CuAl6Sb2 (P-62m)

This crystal was built from CuIn6Sb2 (P-62m) by replacing In by Al.

We optimised the atoms and lattice with plane-wave r2SCAN in VASP, keeping the symmetry. For comparison we relaxed it with PBEsol (GPAW), the machine-learned potential PET-OMat-S and SG4 (VASP).

Computing times, on virtual CPUs of a shared Intel Xeon server
Method | k-points | One run
r2SCAN (VASP) | 5×5×7 | not given
PBEsol (GPAW) | 5×5×7 | 88 s on 2 CPUs
SG4 (VASP) | 5×5×7 | not given
PET-OMat-S | n/a | under 1 s on 1 CPU
One run is the wall time to compute the 9-atom cell from scratch, at fixed geometry with those k-points, plus any analysis of its bands, orbitals and charges, which differs between methods.

A machine-learned potential finds that this structure, once disturbed, distorts and gains at least 32 meV per atom. In a related crystal, the density of states at E_F still moved on a denser k-mesh. SG4 is a GGA for solids, built on the semiclassical atom's expansion to fourth order. The density of states is a broadened average over interpolated bands, and can be 20% or more from the value at the Fermi level itself.

The crystal is hexagonal (P-62m). Its primitive cell in fractional coordinates:
a, b, c = 7.134, 7.134, 3.949 Å; α, β, γ = 90°, 90°, 120°
Cu 0 0 0
Al 0 0.6503 0
Al 0.6503 0 0
Al 0.3497 0.3497 0
Al 0 0.2244 0.5
Al 0.2244 0 0.5
Al 0.7756 0.7756 0.5
Sb 0.6667 0.3333 0.5
Sb 0.3333 0.6667 0.5

Property | r2SCAN | PBEsol | PET-OMat-S | SG4
Formation energy (eV/atom) | 0.146 | 0.080 | 0.101 | 0.085
Volume per atom (Å³) | 19.34 | 19.13 | 19.67 | 18.95
Density of states at E_F (states/eV per atom) | 0.39 | 0.41 | n/a | 0.42

It has no band gap in r2SCAN.

At 0 K, PET-OMat-S finds it unstable against strain. In r2SCAN it is unstable against its elements.